LaHgS2 (Pmma)

LaHgS2 was derived from LaAuS2 (Pmma) by replacing Au by Hg.

The geometry is from r2SCAN (our DFT code, 500 eV cutoff) under symmetry constraints. Values from the hybrid HSE06 (our DFT code), PBEsol (our DFT code) and the machine-learned potential MACE-MPA-0 follow a separate relaxation.

Computing times, on virtual CPUs of a shared AMD EPYC server
Method | k-points | One run
r2SCAN (our DFT code) | 6×6×6 | 70 s on 1 CPU
r2SCAN (VASP) | 6×6×6 | not given
PBEsol (our DFT code) | 6×6×6 | 34 s on 1 CPU
r2SCAN+SOC (our DFT code) | 6×6×6 | 48 s on 4 CPUs
HSE06 (our DFT code) | 6×6×6 | 64 s on 6 CPUs
HISS (our DFT code) | 6×6×6 | 57 s on 6 CPUs
MACE-MPA-0 | n/a | under 1 s on 1 CPU
One run is the wall time to compute the 8-atom cell from scratch, at fixed geometry with those k-points, plus any analysis of its bands, orbitals and charges, which differs between methods.

A machine-learned potential finds that this structure, once disturbed, distorts and gains at least 173 meV per atom. The formation energy's elemental references include the S8 molecule. HSE06 tends to make a metal's bands too wide and its moments too large, so a GGA is often nearer to measurement. The density of states is a broadened average over interpolated bands, and can be 20% or more from the value at the Fermi level itself.

Property | r2SCAN | HSE06 | PBEsol | MACE-MPA-0
Formation energy (eV/atom) | −1.256 | −1.144 | −1.111 | −1.135
Volume per atom (Å³) | 25.39 | 25.31 | 24.09 | 25.26
Density of states at E_F (states/eV per atom) | 0.57 | 0.56 | 0.60 | n/a
Highest phonon at Γ (cm⁻¹) | 222 | n/a | 234 | 294

It has no band gap in r2SCAN, and the states at the Fermi level are mainly S p and Hg s. It has none in HSE06 or HISS either.

At 0 K, r2SCAN finds it unstable, with imaginary vibration at the zone centre (down to 207i cm⁻¹).

The crystal is orthorhombic (Pmma). Its primitive cell in fractional coordinates:
a, b, c = 6.023, 5.718, 5.898 Å; α, β, γ = 90°, 90°, 90°
S 0.75 0 0.7675
S 0.25 0 0.2325
S 0.75 0.5 0.3689
S 0.25 0.5 0.6311
La 0.75 0 0.263
La 0.25 0 0.737
Hg 0.5 0.5 0
Hg 0 0.5 0